Relaxed structures: CdHgSeTe

One point defect at a time was put into CdHgSeTe: Te-on-Cd antisite (next to 4 Se); Hg-on-Te antisite (next to 3 Cd and 1 Hg); Hg-on-Te antisite (next to 1 Cd and 3 Hg). The perfect cell has 32 atoms. Its lattice was held, and the atoms relaxed.

CdHgSeTe (P3m1), relaxed in r2SCAN (VASP):
{"group": "P3m1", "cell": {"a": 4.505, "c": 14.719}, "sites": [["Cd", "1b", "1/3", "2/3", 0.25], ["Cd", "1b", "1/3", "2/3", 0.751], ["Hg", "1c", "2/3", "1/3", 0.5145], ["Hg", "1c", "2/3", "1/3", 0.9846], ["Se", "1b", "1/3", "2/3", 0.5696], ["Se", "1c", "2/3", "1/3", 0.8026], ["Te", "1b", "1/3", "2/3", 0.057], ["Te", "1c", "2/3", "1/3", 0.3206]]}

CdHgSeTe (P3m1), relaxed in PBEsol (Quantum ESPRESSO):
{"group": "P3m1", "cell": {"a": 4.467, "c": 14.6}, "sites": [["Cd", "1b", "1/3", "2/3", 0.2499], ["Cd", "1b", "1/3", "2/3", 0.751], ["Hg", "1c", "2/3", "1/3", 0.5151], ["Hg", "1c", "2/3", "1/3", 0.984], ["Se", "1b", "1/3", "2/3", 0.5694], ["Se", "1c", "2/3", "1/3", 0.8025], ["Te", "1b", "1/3", "2/3", 0.0572], ["Te", "1c", "2/3", "1/3", 0.3209]]}

A neutral Te-on-Cd antisite (next to 4 Se) in CdHgSeTe (P3m1), 32-atom cell, spin-polarized, relaxed in r2SCAN (VASP):
32
Lattice="9.0096 0 0 -4.5048 7.8026 0 0 0 14.7189" pbc="T T T"
Hg 0.141 2.516 0.056
Hg 4.365 2.503 0.063
Hg 2.256 6.538 0.259
Hg -2.258 6.01 0.407
Se -0.244 2.691 2.773
Se 4.753 2.691 2.775
Se 2.253 6.379 2.913
Se -2.253 6.609 2.909
Cd -0.139 5.233 3.604
Cd 4.643 5.233 3.605
Cd 6.761 1.125 3.653
Te 2.253 2.209 3.936
Se 6.758 1.286 6.32
Se 0.028 5.207 6.286
Se 4.477 5.205 6.287
Se 2.251 1.356 6.451
Hg -2.253 6.421 7.024
Hg -0.107 2.69 7.217
Hg 4.61 2.684 7.215
Hg 2.254 6.51 7.194
Te -2.251 6.565 9.906
Te -0.015 2.585 10.033
Te 4.519 2.586 10.032
Te 2.252 6.451 10.01
Cd -0.068 5.214 11.002
Cd 4.574 5.216 11
Cd 6.756 1.238 11.06
Cd 2.253 1.319 11.105
Te 4.442 5.141 13.832
Te 0.057 5.152 13.834
Te 2.25 0.97 13.899
Te 6.759 1.3 13.88

A neutral Te-on-Cd antisite (next to 4 Se) in CdHgSeTe (P3m1), 32-atom cell, spin-polarized, relaxed in PBEsol (Quantum ESPRESSO):
32
Lattice="8.934 0 0 -4.467 7.7371 0 0 0 14.6002" pbc="T T T"
Hg 0.13 2.492 0.074
Hg 4.343 2.482 0.07
Hg 2.231 6.465 0.272
Hg -2.241 6.018 0.411
Se -0.253 2.675 2.75
Se 4.724 2.677 2.745
Se 2.233 6.311 2.902
Se -2.235 6.61 2.904
Cd 6.699 1.104 3.627
Cd -0.157 5.196 3.573
Cd 4.621 5.197 3.574
Te 2.237 2.191 3.899
Se 4.439 5.15 6.232
Se 0.029 5.151 6.231
Se 6.702 1.269 6.273
Se 2.235 1.324 6.419
Hg -2.233 6.35 6.974
Hg -0.086 2.645 7.135
Hg 4.557 2.644 7.137
Hg 2.234 6.444 7.112
Te -2.232 6.522 9.829
Te -0.023 2.568 9.945
Te 4.489 2.569 9.946
Te 2.233 6.388 9.919
Cd -0.069 5.173 10.919
Cd 4.537 5.175 10.919
Cd 6.7 1.217 10.969
Cd 2.233 1.327 11.005
Te 0.047 5.109 13.727
Te 4.41 5.104 13.726
Te 2.233 0.965 13.777
Te 6.705 1.276 13.768

A neutral Hg-on-Te antisite (next to 3 Cd and 1 Hg) in CdHgSeTe (P3m1), 32-atom cell, relaxed in r2SCAN (VASP):
{"group": "P3m1", "cell": {"a": 9.01, "c": 14.719}, "sites": [["Cd", "1c", "2/3", "1/3", 0.2535], ["Cd", "1c", "2/3", "1/3", 0.7469], ["Cd", "3d", 0.1658, 0.3315, 0.2473], ["Cd", "3d", 0.1918, 0.3835, 0.7518], ["Hg", "1a", 0, 0, 0.0114], ["Hg", "1a", 0, 0, 0.5655], ["Hg", "1a", 0, 0, 0.7722], ["Hg", "3d", 0.0266, 0.5133, 0.4508], ["Hg", "3d", 0.5033, 0.0066, 0.017], ["Se", "1a", 0, 0, 0.1904], ["Se", "1c", "2/3", "1/3", 0.4323], ["Se", "3d", 0.1567, 0.3135, 0.4267], ["Se", "3d", 0.5006, 0.0013, 0.1958], ["Te", "1c", "2/3", "1/3", 0.9384], ["Te", "3d", 0.1695, 0.339, 0.9421], ["Te", "3d", 0.5034, 0.0067, 0.6649]]}

A neutral Hg-on-Te antisite (next to 3 Cd and 1 Hg) in CdHgSeTe (P3m1), 32-atom cell, relaxed in PBEsol (Quantum ESPRESSO):
{"group": "P3m1", "cell": {"a": 8.934, "c": 14.6}, "sites": [["Cd", "1c", "2/3", "1/3", 0.2528], ["Cd", "1c", "2/3", "1/3", 0.749], ["Cd", "3d", 0.1656, 0.3311, 0.2488], ["Cd", "3d", 0.191, 0.3819, 0.749], ["Hg", "1a", 0, 0, 0.0108], ["Hg", "1a", 0, 0, 0.5641], ["Hg", "1a", 0, 0, 0.7728], ["Hg", "3d", 0.0244, 0.5122, 0.4534], ["Hg", "3d", 0.5021, 0.0041, 0.0173], ["Se", "1a", 0, 0, 0.1902], ["Se", "1c", "2/3", "1/3", 0.4322], ["Se", "3d", 0.1559, 0.3117, 0.4288], ["Se", "3d", 0.5002, 0.0005, 0.1963], ["Te", "1c", "2/3", "1/3", 0.9396], ["Te", "3d", 0.1693, 0.3387, 0.9397], ["Te", "3d", 0.5046, 0.0092, 0.6628]]}

A neutral Hg-on-Te antisite (next to 1 Cd and 3 Hg) in CdHgSeTe (P3m1), 32-atom cell, relaxed in r2SCAN (VASP):
32
Lattice="9.0096 0 0 -4.5048 7.8026 0 0 0 14.7189" pbc="T T T"
Hg 1.341 1.82 0.177
Hg 1.797 6.76 0.233
Hg 4.836 2.853 0.354
Hg -2.311 6.081 0.354
Se -0.187 2.703 2.806
Se 2.071 6.601 2.927
Se 4.36 2.657 2.953
Se -2.378 6.592 2.953
Cd 4.331 5.297 3.62
Cd 6.702 1.396 3.704
Cd 1.976 1.455 3.661
Cd -0.116 5.193 3.704
Se 2.159 1.349 6.349
Se 4.337 5.293 6.306
Se 6.692 1.363 6.381
Se -0.092 5.219 6.381
Hg 4.437 2.69 7.037
Hg -2.369 6.507 7.037
Hg 2.081 6.596 7.214
Hg -0.068 2.635 7.287
Te 4.545 2.701 9.93
Te -2.324 6.41 9.93
Te -0.086 2.645 10.138
Te 2.151 6.555 10.075
Cd 2.271 1.285 10.599
Cd 4.412 5.25 11.099
Cd 6.638 1.313 11.217
Cd -0.076 5.291 11.217
Hg 3.538 0.553 13.102
Te 4.254 5.341 13.928
Te 6.996 1.47 14.017
Te -0.033 4.902 14.017

A neutral Hg-on-Te antisite (next to 1 Cd and 3 Hg) in CdHgSeTe (P3m1), 32-atom cell, relaxed in PBEsol (Quantum ESPRESSO):
32
Lattice="8.934 0 0 -4.467 7.7371 0 0 0 14.6002" pbc="T T T"
Hg 4.651 2.789 0.308
Hg -2.33 6.172 0.308
Hg 1.854 6.667 0.259
Se -0.12 2.642 2.706
Se 4.348 2.612 2.916
Se -2.328 6.523 2.917
Se 2.09 6.524 2.922
Cd 2.003 1.415 3.648
Cd 6.688 1.384 3.649
Cd -0.094 5.112 3.648
Cd 4.336 5.226 3.602
Se 2.154 1.328 6.314
Se 6.654 1.345 6.317
Se -0.076 5.161 6.316
Se 4.358 5.215 6.277
Hg 4.408 2.628 7.024
Hg -2.311 6.463 7.025
Hg 2.115 6.51 7.078
Hg -0.057 2.605 7.212
Te 4.507 2.639 9.903
Te -2.272 6.375 9.904
Te 2.15 6.493 9.943
Te -0.084 2.624 10.058
Cd 2.237 1.282 10.648
Cd 4.378 5.202 10.989
Cd 6.616 1.267 11.136
Cd -0.026 5.238 11.134
Hg 3.386 0.619 13.234
Te 4.21 5.299 13.796
Te 6.899 1.469 13.913
Te -0.057 4.897 13.912
Hg 0.994 2.002 14.511
